Relaxed structures: Ta3WMo3

In strained Ta3WMo3, one Ta atom in 12 (site 3 of 3) was replaced by Sc, Ti or Nb. All runs used one cell of 28 atoms, in which the atoms and the lattice normal to the strained plane relaxed.

Ta3WMo3 (R3m), under -2.25% of biaxial strain in the (0001) plane, relaxed in PBEsol (VASP):
{"group": "R3m", "cell": {"a": 4.4, "c": 19.941}, "sites": [["Mo", "3a", 0, 0, 0.1441], ["Mo", "3a", 0, 0, 0.5719], ["Mo", "3a", 0, 0, 0.7138], ["Ta", "3a", 0, 0, 0.0025], ["Ta", "3a", 0, 0, 0.282], ["Ta", "3a", 0, 0, 0.4298], ["W", "3a", 0, 0, 0.8559]]}

Sc substituting for Ta (site 3 of 3) in Ta3WMo3 (R3m), under -2.25% of biaxial strain in the (0001) plane, 1 in 12, relaxed in PBEsol (VASP):
{"group": "R3m", "cell": {"a": 8.799, "c": 19.997}, "sites": [["Mo", "3a", 0, 0, 0.3555], ["Mo", "3a", 0, 0, 0.787], ["Mo", "3a", 0, 0, 0.9274], ["Mo", "9b", 0.0008, 0.5004, 0.9279], ["Mo", "9b", 0.0029, 0.5014, 0.3555], ["Mo", "9b", 0.1686, 0.3372, 0.1201], ["Sc", "3a", 0, 0, 0.0698], ["Ta", "3a", 0, 0, 0.2189], ["Ta", "3a", 0, 0, 0.4977], ["Ta", "9b", 0.0001, 0.5, 0.0701], ["Ta", "9b", 0.0002, 0.5001, 0.2182], ["Ta", "9b", 0.1669, 0.3337, 0.8305], ["W", "3a", 0, 0, 0.6444], ["W", "9b", 0.0006, 0.5003, 0.644]]}

Ti substituting for Ta (site 3 of 3) in Ta3WMo3 (R3m), under -2.25% of biaxial strain in the (0001) plane, 1 in 12, relaxed in PBEsol (VASP):
{"group": "R3m", "cell": {"a": 8.799, "c": 19.875}, "sites": [["Mo", "3a", 0, 0, 0.3558], ["Mo", "3a", 0, 0, 0.7864], ["Mo", "3a", 0, 0, 0.9284], ["Mo", "9b", 0.0003, 0.5002, 0.928], ["Mo", "9b", 0.0004, 0.5002, 0.7862], ["Mo", "9b", 0.1672, 0.3344, 0.6894], ["Ta", "3a", 0, 0, 0.2179], ["Ta", "3a", 0, 0, 0.4973], ["Ta", "9b", 0.1667, 0.3334, 0.5514], ["Ta", "9b", 0.1667, 0.3334, 0.4034], ["Ta", "9b", 0.1671, 0.3341, 0.8305], ["Ti", "3a", 0, 0, 0.0699], ["W", "3a", 0, 0, 0.6443], ["W", "9b", 0.0012, 0.5006, 0.6444]]}

Nb substituting for Ta (site 3 of 3) in Ta3WMo3 (R3m), under -2.25% of biaxial strain in the (0001) plane, 1 in 12, relaxed in PBEsol (VASP):
{"group": "R3m", "cell": {"a": 8.799, "c": 19.938}, "sites": [["Mo", "3a", 0, 0, 0.3559], ["Mo", "3a", 0, 0, 0.7862], ["Mo", "3a", 0, 0, 0.9282], ["Mo", "9b", 0.0004, 0.5002, 0.7862], ["Mo", "9b", 0.1667, 0.3334, 0.2615], ["Mo", "9b", 0.1669, 0.3339, 0.6893], ["Nb", "3a", 0, 0, 0.0701], ["Ta", "3a", 0, 0, 0.2179], ["Ta", "3a", 0, 0, 0.4974], ["Ta", "9b", 0.0001, 0.5, 0.218], ["Ta", "9b", 0.0004, 0.5002, 0.4976], ["Ta", "9b", 0.1667, 0.3334, 0.4035], ["W", "3a", 0, 0, 0.6442], ["W", "9b", 0.1669, 0.3339, 0.9773]]}
